Relaxed structures: RbCl

In RbCl, a fraction x of the Cl atoms was replaced by F. Every composition used one cell of 8 atoms with 4 of these sites, and the atoms and the lattice relaxed.

RbCl (Fm-3m), relaxed in PBEsol+D3 (SIESTA):
{"group": "Fm-3m", "cell": {"a": 6.556}, "sites": [["Cl", "4b", 0, 0, 0.5], ["Rb", "4a", 0, 0, 0]]}

Rb4Cl3F (Pm-3m), unstable to distortion according to a learned potential, relaxed in PBEsol (Quantum ESPRESSO):
{"group": "Pm-3m", "cell": {"a": 6.389}, "sites": [["Cl", "3d", 0, 0, 0.5], ["F", "1b", 0.5, 0.5, 0.5], ["Rb", "1a", 0, 0, 0], ["Rb", "3c", 0, 0.5, 0.5]]}

Rb4Cl3F (Pm-3m), unstable to distortion according to a learned potential, relaxed in PBE (VASP):
{"group": "Pm-3m", "cell": {"a": 6.538}, "sites": [["Cl", "3d", 0, 0, 0.5], ["F", "1b", 0.5, 0.5, 0.5], ["Rb", "1a", 0, 0, 0], ["Rb", "3c", 0, 0.5, 0.5]]}

Rb4Cl3F (Pm-3m), unstable to distortion according to a learned potential, relaxed in PBEsol+D3 (SIESTA):
{"group": "Pm-3m", "cell": {"a": 6.372}, "sites": [["Cl", "3d", 0, 0, 0.5], ["F", "1b", 0.5, 0.5, 0.5], ["Rb", "1a", 0, 0, 0], ["Rb", "3c", 0, 0.5, 0.5]]}

Rb2ClF (P4/mmm), relaxed in PBE (VASP):
{"group": "P4/mmm", "cell": {"a": 4.482, "c": 6.339}, "sites": [["Cl", "1c", 0.5, 0.5, 0], ["F", "1b", 0, 0, 0.5], ["Rb", "1a", 0, 0, 0], ["Rb", "1d", 0.5, 0.5, 0.5]]}

Rb2ClF (P4/mmm), relaxed in PBEsol+D3 (SIESTA):
{"group": "P4/mmm", "cell": {"a": 4.365, "c": 6.182}, "sites": [["Cl", "1c", 0.5, 0.5, 0], ["F", "1b", 0, 0, 0.5], ["Rb", "1a", 0, 0, 0], ["Rb", "1d", 0.5, 0.5, 0.5]]}

Rb4ClF3 (Pm-3m), relaxed in PBE (VASP):
{"group": "Pm-3m", "cell": {"a": 6.085}, "sites": [["Cl", "1a", 0, 0, 0], ["F", "3c", 0, 0.5, 0.5], ["Rb", "1b", 0.5, 0.5, 0.5], ["Rb", "3d", 0, 0, 0.5]]}

Rb4ClF3 (Pm-3m), relaxed in PBEsol+D3 (SIESTA):
{"group": "Pm-3m", "cell": {"a": 5.921}, "sites": [["Cl", "1a", 0, 0, 0], ["F", "3c", 0, 0.5, 0.5], ["Rb", "1b", 0.5, 0.5, 0.5], ["Rb", "3d", 0, 0, 0.5]]}

RbF (Fm-3m), relaxed in PBEsol+D3 (SIESTA):
{"group": "Fm-3m", "cell": {"a": 5.563}, "sites": [["F", "4b", 0, 0, 0.5], ["Rb", "4a", 0, 0, 0]]}
